Relaxed structures: TaNbC

In TaNbC, every Nb atom was replaced by Ti or W. Each began in the structure of TaNbC, and the atoms and the lattice relaxed within its symmetry.

TaNbC (P3m1), relaxed in BLYP+SOC (VASP):
{"group": "P3m1", "cell": {"a": 3.172, "c": 5.023}, "sites": [["C", "1a", 0, 0, 0.0013], ["Nb", "1c", "2/3", "1/3", 0.7475], ["Ta", "1b", "1/3", "2/3", 0.2512]]}

TaTiC (P3m1), relaxed in BLYP+SOC (VASP):
{"group": "P3m1", "cell": {"a": 3.122, "c": 4.972}, "sites": [["C", "1a", 0, 0, 0.9947], ["Ta", "1b", "1/3", "2/3", 0.2518], ["Ti", "1c", "2/3", "1/3", 0.7534]]}

TaWC (P3m1), relaxed in BLYP+SOC (VASP):
{"group": "P3m1", "cell": {"a": 3.149, "c": 4.824}, "sites": [["C", "1a", 0, 0, 0.9948], ["Ta", "1b", "1/3", "2/3", 0.2556], ["W", "1c", "2/3", "1/3", 0.7496]]}

TaWC (P3m1), held on the lattice of TaNbC, relaxed in BLYP+SOC (VASP):
{"group": "P3m1", "cell": {"a": 3.172, "c": 5.023}, "sites": [["C", "1a", 0, 0, 0.9944], ["Ta", "1b", "1/3", "2/3", 0.2514], ["W", "1c", "2/3", "1/3", 0.7542]]}
